Relaxed structures: AuCu

The amount of Ag in AuCu was varied, by putting it in place of one Cu atom in cells of 32, 16 and 8 atoms. In each cell the atoms and the lattice relaxed.

AuCu (P4/mmm), relaxed in LAK (VASP):
{"group": "P4/mmm", "cell": {"a": 2.937, "c": 3.623}, "sites": [["Au", "1a", 0, 0, 0], ["Cu", "1d", 0.5, 0.5, 0.5]]}

Ag substituting for Cu in AuCu (P4/mmm), 6.25% Ag, relaxed in PBEsol (Quantum ESPRESSO):
{"group": "I4/mmm", "cell": {"a": 7.982, "c": 14.394}, "sites": [["Ag", "2b", 0, 0, 0.5], ["Au", "16n", 0, 0.2489, 0.1246], ["Au", "16n", 0, 0.2544, 0.3714], ["Cu", "2a", 0, 0, 0], ["Cu", "4c", 0, 0.5, 0], ["Cu", "4d", 0, 0.5, 0.25], ["Cu", "4e", 0, 0, 0.25], ["Cu", "8f", 0.25, 0.25, 0.25], ["Cu", "8h", 0.2497, 0.2497, 0]]}

Ag substituting for Cu in AuCu (P4/mmm), 12.5% Ag, relaxed in PBEsol (Quantum ESPRESSO):
{"group": "I4/mmm", "cell": {"a": 7.967, "c": 7.299}, "sites": [["Ag", "2a", 0, 0, 0], ["Au", "16n", 0, 0.2529, 0.2608], ["Cu", "2b", 0, 0, 0.5], ["Cu", "4c", 0, 0.5, 0], ["Cu", "8h", 0.2459, 0.2459, 0]]}

Ag substituting for Cu in AuCu (P4/mmm), 25% Ag, relaxed in PBEsol (Quantum ESPRESSO) (doubtful):
{"group": "I4/mmm", "cell": {"a": 5.602, "c": 7.592}, "sites": [["Ag", "2b", 0, 0, 0.5], ["Au", "8f", 0.25, 0.25, 0.25], ["Cu", "2a", 0, 0, 0], ["Cu", "4c", 0, 0.5, 0]]}

Ag substituting for Cu in AuCu (P4/mmm), 25% Ag, relaxed in LAK (VASP):
{"group": "I4/mmm", "cell": {"a": 5.89, "c": 7.677}, "sites": [["Ag", "2b", 0, 0, 0.5], ["Au", "8f", 0.25, 0.25, 0.25], ["Cu", "2a", 0, 0, 0], ["Cu", "4c", 0, 0.5, 0]]}
